Relaxed structures: BaNiPb2

A uniaxial stress strained BaNiPb2 along [100]. Positive strain is tensile. Indices refer to the conventional cell of the ordered crystal (Cmcm). The atoms and the rest of the lattice relaxed, so that the only stress is the imposed one.

BaNiPb2 (Cmcm), relaxed in r2SCAN:
{"group": "Cmcm", "cell": {"a": 4.955, "b": 18.9, "c": 4.839}, "sites": [["Ba", "4c", 0, 0.1083, 0.25], ["Ni", "4c", 0, 0.3131, 0.25], ["Pb", "4c", 0, 0.2522, 0.75], ["Pb", "4c", 0, 0.4502, 0.25]]}

BaNiPb2 (Cmcm), relaxed in HSE03:
{"group": "Cmcm", "cell": {"a": 4.945, "b": 18.883, "c": 4.844}, "sites": [["Ba", "4c", 0, 0.1084, 0.75], ["Ni", "4c", 0, 0.3125, 0.75], ["Pb", "4c", 0, 0.2517, 0.25], ["Pb", "4c", 0, 0.4503, 0.75]]}

BaNiPb2 (Cmcm), -1% uniaxial strain along [100], relaxed in r2SCAN:
{"group": "Cmcm", "cell": {"a": 4.905, "b": 18.967, "c": 4.847}, "sites": [["Ba", "4c", 0, 0.1085, 0.25], ["Ni", "4c", 0, 0.3137, 0.25], ["Pb", "4c", 0, 0.252, 0.75], ["Pb", "4c", 0, 0.4504, 0.25]]}

BaNiPb2 (Cmcm), -1% uniaxial strain along [100], relaxed in PBEsol:
{"group": "Cmcm", "cell": {"a": 4.815, "b": 18.815, "c": 4.807}, "sites": [["Ba", "4c", 0, 0.1094, 0.75], ["Ni", "4c", 0, 0.3143, 0.75], ["Pb", "4c", 0, 0.2516, 0.25], ["Pb", "4c", 0, 0.4506, 0.75]]}

BaNiPb2 (Cmcm), -1% uniaxial strain along [100], relaxed in HSE06:
{"group": "Cmcm", "cell": {"a": 4.887, "b": 18.965, "c": 4.833}, "sites": [["Ba", "4c", 0, 0.109, 0.25], ["Ni", "4c", 0, 0.3133, 0.25], ["Pb", "4c", 0, 0.2516, 0.75], ["Pb", "4c", 0, 0.4508, 0.25]]}

BaNiPb2 (Cmcm), -1% uniaxial strain along [100], relaxed in HSE03:
{"group": "Cmcm", "cell": {"a": 4.895, "b": 18.972, "c": 4.845}, "sites": [["Ba", "4c", 0, 0.1088, 0.25], ["Ni", "4c", 0, 0.3132, 0.25], ["Pb", "4c", 0, 0.2516, 0.75], ["Pb", "4c", 0, 0.4507, 0.25]]}

BaNiPb2 (Cmcm), -0.5% uniaxial strain along [100], relaxed in r2SCAN:
{"group": "Cmcm", "cell": {"a": 4.93, "b": 18.934, "c": 4.843}, "sites": [["Ba", "4c", 0, 0.1084, 0.75], ["Ni", "4c", 0, 0.3134, 0.75], ["Pb", "4c", 0, 0.2521, 0.25], ["Pb", "4c", 0, 0.4503, 0.75]]}

BaNiPb2 (Cmcm), -0.5% uniaxial strain along [100], relaxed in PBEsol:
{"group": "Cmcm", "cell": {"a": 4.839, "b": 18.777, "c": 4.804}, "sites": [["Ba", "4c", 0, 0.1092, 0.75], ["Ni", "4c", 0, 0.314, 0.75], ["Pb", "4c", 0, 0.2516, 0.25], ["Pb", "4c", 0, 0.4504, 0.75]]}

BaNiPb2 (Cmcm), -0.5% uniaxial strain along [100], relaxed in HSE06:
{"group": "Cmcm", "cell": {"a": 4.912, "b": 18.92, "c": 4.832}, "sites": [["Ba", "4c", 0, 0.1088, 0.75], ["Ni", "4c", 0, 0.313, 0.75], ["Pb", "4c", 0, 0.2517, 0.25], ["Pb", "4c", 0, 0.4506, 0.75]]}

BaNiPb2 (Cmcm), -0.5% uniaxial strain along [100], relaxed in HSE03:
{"group": "Cmcm", "cell": {"a": 4.92, "b": 18.928, "c": 4.844}, "sites": [["Ba", "4c", 0, 0.1086, 0.75], ["Ni", "4c", 0, 0.3128, 0.75], ["Pb", "4c", 0, 0.2516, 0.25], ["Pb", "4c", 0, 0.4505, 0.75]]}

BaNiPb2 (Cmcm), +0.5% uniaxial strain along [100], relaxed in r2SCAN:
{"group": "Cmcm", "cell": {"a": 4.98, "b": 18.869, "c": 4.835}, "sites": [["Ba", "4c", 0, 0.1082, 0.75], ["Ni", "4c", 0, 0.3129, 0.75], ["Pb", "4c", 0, 0.2522, 0.25], ["Pb", "4c", 0, 0.45, 0.75]]}

BaNiPb2 (Cmcm), +0.5% uniaxial strain along [100], relaxed in PBEsol:
{"group": "Cmcm", "cell": {"a": 4.888, "b": 18.702, "c": 4.798}, "sites": [["Ba", "4c", 0, 0.1089, 0.75], ["Ni", "4c", 0, 0.3133, 0.75], ["Pb", "4c", 0, 0.2517, 0.25], ["Pb", "4c", 0, 0.4501, 0.75]]}

BaNiPb2 (Cmcm), +0.5% uniaxial strain along [100], relaxed in HSE06:
{"group": "Cmcm", "cell": {"a": 4.961, "b": 18.827, "c": 4.833}, "sites": [["Ba", "4c", 0, 0.1083, 0.75], ["Ni", "4c", 0, 0.3122, 0.75], ["Pb", "4c", 0, 0.2519, 0.25], ["Pb", "4c", 0, 0.4502, 0.75]]}

BaNiPb2 (Cmcm), +0.5% uniaxial strain along [100], relaxed in HSE03:
{"group": "Cmcm", "cell": {"a": 4.97, "b": 18.837, "c": 4.844}, "sites": [["Ba", "4c", 0, 0.1082, 0.25], ["Ni", "4c", 0, 0.3121, 0.25], ["Pb", "4c", 0, 0.2518, 0.75], ["Pb", "4c", 0, 0.4501, 0.25]]}

BaNiPb2 (Cmcm), +1% uniaxial strain along [100], relaxed in r2SCAN:
{"group": "Cmcm", "cell": {"a": 5.005, "b": 18.838, "c": 4.832}, "sites": [["Ba", "4c", 0, 0.1081, 0.25], ["Ni", "4c", 0, 0.3126, 0.25], ["Pb", "4c", 0, 0.2523, 0.75], ["Pb", "4c", 0, 0.4499, 0.25]]}

BaNiPb2 (Cmcm), +1% uniaxial strain along [100], relaxed in PBEsol:
{"group": "Cmcm", "cell": {"a": 4.912, "b": 18.666, "c": 4.796}, "sites": [["Ba", "4c", 0, 0.1088, 0.75], ["Ni", "4c", 0, 0.313, 0.75], ["Pb", "4c", 0, 0.2517, 0.25], ["Pb", "4c", 0, 0.45, 0.75]]}

BaNiPb2 (Cmcm), +1% uniaxial strain along [100], relaxed in HSE06:
{"group": "Cmcm", "cell": {"a": 4.986, "b": 18.78, "c": 4.833}, "sites": [["Ba", "4c", 0, 0.1081, 0.75], ["Ni", "4c", 0, 0.3118, 0.75], ["Pb", "4c", 0, 0.252, 0.25], ["Pb", "4c", 0, 0.45, 0.75]]}

BaNiPb2 (Cmcm), +1% uniaxial strain along [100], relaxed in HSE03:
{"group": "Cmcm", "cell": {"a": 4.994, "b": 18.791, "c": 4.844}, "sites": [["Ba", "4c", 0, 0.108, 0.75], ["Ni", "4c", 0, 0.3117, 0.75], ["Pb", "4c", 0, 0.2519, 0.25], ["Pb", "4c", 0, 0.4499, 0.75]]}

BaNiPb2 (Cmcm), +1% uniaxial strain along [100], other dimensions held, relaxed in r2SCAN:
{"group": "Cmcm", "cell": {"a": 5.005, "b": 18.901, "c": 4.839}, "sites": [["Ba", "4c", 0, 0.1082, 0.25], ["Ni", "4c", 0, 0.3128, 0.25], ["Pb", "4c", 0, 0.2523, 0.75], ["Pb", "4c", 0, 0.4499, 0.25]]}

BaNiPb2 (Cmcm), +1% uniaxial strain along [100], other dimensions held, relaxed in PBEsol:
{"group": "Cmcm", "cell": {"a": 4.912, "b": 18.739, "c": 4.801}, "sites": [["Ba", "4c", 0, 0.109, 0.75], ["Ni", "4c", 0, 0.3132, 0.75], ["Pb", "4c", 0, 0.2518, 0.25], ["Pb", "4c", 0, 0.45, 0.75]]}

BaNiPb2 (Cmcm), +1% uniaxial strain along [100], other dimensions held, relaxed in HSE06:
{"group": "Cmcm", "cell": {"a": 4.986, "b": 18.875, "c": 4.832}, "sites": [["Ba", "4c", 0, 0.1084, 0.75], ["Ni", "4c", 0, 0.3122, 0.75], ["Pb", "4c", 0, 0.252, 0.25], ["Pb", "4c", 0, 0.4502, 0.75]]}

BaNiPb2 (Cmcm), +1% uniaxial strain along [100], other dimensions held, relaxed in HSE03:
{"group": "Cmcm", "cell": {"a": 4.994, "b": 18.884, "c": 4.844}, "sites": [["Ba", "4c", 0, 0.1082, 0.75], ["Ni", "4c", 0, 0.312, 0.75], ["Pb", "4c", 0, 0.2519, 0.25], ["Pb", "4c", 0, 0.4501, 0.75]]}
